Relaxed structures: FeCrO3

In FeCrO3, every Fe atom was replaced by V, Mn, Co or Ni. Each began in the structure of FeCrO3, and the atoms and the lattice relaxed within its symmetry.

VCrO3 (R32), spin-polarized, not the ground state, relaxed in PBE (VASP):
{"group": "R32", "cell": {"a": 5.039, "c": 13.556}, "sites": [["Cr", "6c", 0, 0, 0.0957], ["O", "9d", 0, 0.692, 0], ["O", "9e", 0, 0.3147, 0.5], ["V", "6c", 0, 0, 0.4049]]}

MnCrO3 (R3), spin-polarized, relaxed in PBE (VASP):
{"group": "R3", "cell": {"a": 5.019, "c": 13.545}, "sites": [["Cr", "3a", 0, 0, 0.0997], ["Cr", "3a", 0, 0, 0.9039], ["Mn", "3a", 0, 0, 0.3905], ["Mn", "3a", 0, 0, 0.5939], ["O", "9b", 0.0283, 0.3537, 0.1716], ["O", "9b", 0.0426, 0.6942, 0.6657]]}

CoCrO3 (R32), spin-polarized, relaxed in PBE (VASP):
{"group": "R32", "cell": {"a": 4.886, "c": 13.374}, "sites": [["Co", "6c", 0, 0, 0.403], ["Cr", "6c", 0, 0, 0.0967], ["O", "9d", 0, 0.6874, 0], ["O", "9e", 0, 0.3004, 0.5]]}

NiCrO3 (R3), held on the lattice of FeCrO3, spin-polarized, relaxed in PBE (VASP):
{"group": "R3", "cell": {"a": 5.011, "c": 13.681}, "sites": [["Cr", "3a", 0, 0, 0.0973], ["Cr", "3a", 0, 0, 0.9027], ["Ni", "3a", 0, 0, 0.401], ["Ni", "3a", 0, 0, 0.5993], ["O", "9b", 0.0002, 0.7043, 0], ["O", "9b", 0.0077, 0.341, 0.1666]]}
